Computed properties of Zr4Ti2WBi (Amm2)

Zr4Ti2WBi was derived from Ti6NbBi (Amm2) by replacing 66.7% of the Ti by Zr in an ordered pattern, then replacing Nb by W.

How was it computed?
Structure relaxed by r2SCAN in our DFT code. Relaxed separately: the hybrid HSE06 (our DFT code), PBEsol (our DFT code) and the machine-learned potential MACE-MPA-0.

Computing times, on virtual CPUs of a shared AMD EPYC server
Method | k-points | One run
r2SCAN (our DFT code) | 8×7×7 | 2.1 min on 1 CPU
r2SCAN (VASP) | 8×7×7 | not given
PBEsol (our DFT code) | 8×7×7 | 74 s on 1 CPU
r2SCAN+SOC (our DFT code) | 8×7×7 | 2.3 min on 2 CPUs
HSE06 (our DFT code) | 7×6×6 | 78 s on 6 CPUs
HSE12s (our DFT code) | 7×6×6 | 88 s on 6 CPUs
MACE-MPA-0 | n/a | under 1 s on 1 CPU
One run is the wall time to compute the 8-atom cell from scratch, at fixed geometry with those k-points, plus any analysis of its bands, orbitals and charges, which differs between methods.

HSE06 tends to make a metal's bands too wide and its moments too large, so a GGA is often nearer to measurement. The density of states is a broadened average over interpolated bands, and can be 20% or more from the value at the Fermi level itself.

What does the calculation predict?
Formation energy (eV/atom): r2SCAN gives 0.005, HSE06 gives 0.004, PBEsol gives −0.005, MACE-MPA-0 gives −0.006
Volume per atom (Å³): r2SCAN gives 20.82, HSE06 gives 20.71, PBEsol gives 20.11, MACE-MPA-0 gives 20.88
Bulk modulus (GPa): PBEsol gives 115, MACE-MPA-0 gives 106
Density of states at E_F (states/eV per atom): r2SCAN gives 0.77, HSE06 gives 0.49, PBEsol gives 0.89
Shear modulus (GPa): PBEsol gives 33, MACE-MPA-0 gives 26
Debye temperature from elasticity (K): PBEsol gives 239, MACE-MPA-0 gives 216

It has no band gap in r2SCAN, and the states at the Fermi level are mainly Zr d and Ti d. It has none in HSE06 or HSE12s either.

What is known of its stability?
At 0 K, PBEsol finds no imaginary vibration at the zone centre.

Where are the atoms?
The crystal is orthorhombic, Amm2 (No. 38), with a = 4.702 Å, b = 7.174 Å, c = 9.876 Å. Its sites are Ti 2a (0, 0, 0.992), 2b (1/2, 0, 0.800); Zr 4d (0, 0.271, 0.261), 4e (1/2, 0.264, 0.029); W 2a (0, 0, 0.518); Bi 2b (1/2, 0, 0.273).